Crystal record: NaLi2O3 (Amm2)

This crystal was built from NaS (P-62m) by replacing 66.7% of the Na by Li in an ordered pattern, then replacing S by O.

Method
The geometry is from PBEsol (VASP, 520 eV cutoff) under symmetry constraints. Single-point runs followed with the hybrid HSE06@PBE (GPAW). Values from the machine-learned potential MACE-MPA-0 follow a separate relaxation.

Computing times, on virtual CPUs of a shared server
Method | k-points | One run
PBEsol (VASP) | 5×5×6 | not given
r2SCAN+D4 (VASP) | 5×5×6 | not given
HSE06@PBE (GPAW) | 3×3×4 | 3.5 min on 2 CPUs
MACE-MPA-0 | n/a | under 1 s on 1 CPU
One run is the wall time to compute the 12-atom cell from scratch, at fixed geometry with those k-points, plus any analysis of its bands, orbitals and charges, which differs between methods.

A machine-learned potential finds that this structure, once disturbed, distorts and gains at least 6 meV per atom.

Structure
The crystal is orthorhombic (Amm2). Its primitive cell in fractional coordinates:
a, b, c = 5.917, 5.917, 4.113 Å; α, β, γ = 90°, 90°, 123.03°
Na 0.3083 0.9902 0
Na 0.9902 0.3083 0
Li 0.6907 0.6907 0
Li 0.6453 0.9309 0.5
Li 0.3601 0.3601 0.5
Li 0.9309 0.6453 0.5
O 0.99 0.99 0.3173
O 0.99 0.99 0.6827
O 0.376 0.6712 0.1859
O 0.376 0.6712 0.8141
O 0.6712 0.376 0.8141
O 0.6712 0.376 0.1859

Properties
Property | Method and value
Band gap (eV) | PBEsol gives 1.93, HSE06@PBE gives 4.18
Formation energy (eV/atom) | PBEsol gives −1.290, MACE-MPA-0 gives −1.354
Volume per atom (Å³) | PBEsol gives 10.06, MACE-MPA-0 gives 11.16
Bulk modulus (GPa) | MACE-MPA-0 gives 46
Harmonic-mean electron mass (m_e) | PBEsol gives 0.804

In PBEsol the gap is indirect; the valence edge is mainly O p; the conduction edge is mainly O p and O s.

Stability
At 0 K, MACE-MPA-0 finds no imaginary vibration in a supercell of 24 atoms.